Relaxed structures: ZrTi4N5

Biaxial strain was applied to ZrTi4N5 in the (0001) plane. Positive strain is tensile. Indices refer to the conventional cell of the ordered crystal (R-3m). On the cubic axes of the simpler crystal in which Ti and Zr aren't told apart, (0001) is of the type {111}. The atoms and the rest of the lattice relaxed, so that the only stress is the imposed one.

ZrTi4N5 (R-3m), -0.8% biaxial strain in the (0001) plane, relaxed in LDA (Quantum ESPRESSO):
{"group": "R-3m", "cell": {"a": 2.979, "c": 37.059}, "sites": [["N", "3a", 0, 0, 0], ["N", "6c", 0, 0, 0.2047], ["N", "6c", 0, 0, 0.3979], ["Ti", "6c", 0, 0, 0.0971], ["Ti", "6c", 0, 0, 0.3011], ["Zr", "3b", 0, 0, 0.5]]}

ZrTi4N5 (R-3m), +0.8% biaxial strain in the (0001) plane, relaxed in LDA (Quantum ESPRESSO):
{"group": "R-3m", "cell": {"a": 3.027, "c": 36.594}, "sites": [["N", "3a", 0, 0, 0], ["N", "6c", 0, 0, 0.2043], ["N", "6c", 0, 0, 0.3979], ["Ti", "6c", 0, 0, 0.0971], ["Ti", "6c", 0, 0, 0.301], ["Zr", "3b", 0, 0, 0.5]]}

ZrTi4N5 (R-3m), +1.6% biaxial strain in the (0001) plane, relaxed in LDA (Quantum ESPRESSO):
{"group": "R-3m", "cell": {"a": 3.051, "c": 36.371}, "sites": [["N", "3a", 0, 0, 0], ["N", "6c", 0, 0, 0.2041], ["N", "6c", 0, 0, 0.398], ["Ti", "6c", 0, 0, 0.097], ["Ti", "6c", 0, 0, 0.3009], ["Zr", "3b", 0, 0, 0.5]]}

ZrTi4N5 (R-3m), +1.6% biaxial strain in the (0001) plane, other dimensions held, relaxed in LDA (Quantum ESPRESSO):
{"group": "R-3m", "cell": {"a": 3.051, "c": 36.822}, "sites": [["N", "3a", 0, 0, 0], ["N", "6c", 0, 0, 0.2042], ["N", "6c", 0, 0, 0.398], ["Ti", "6c", 0, 0, 0.0971], ["Ti", "6c", 0, 0, 0.3009], ["Zr", "3b", 0, 0, 0.5]]}
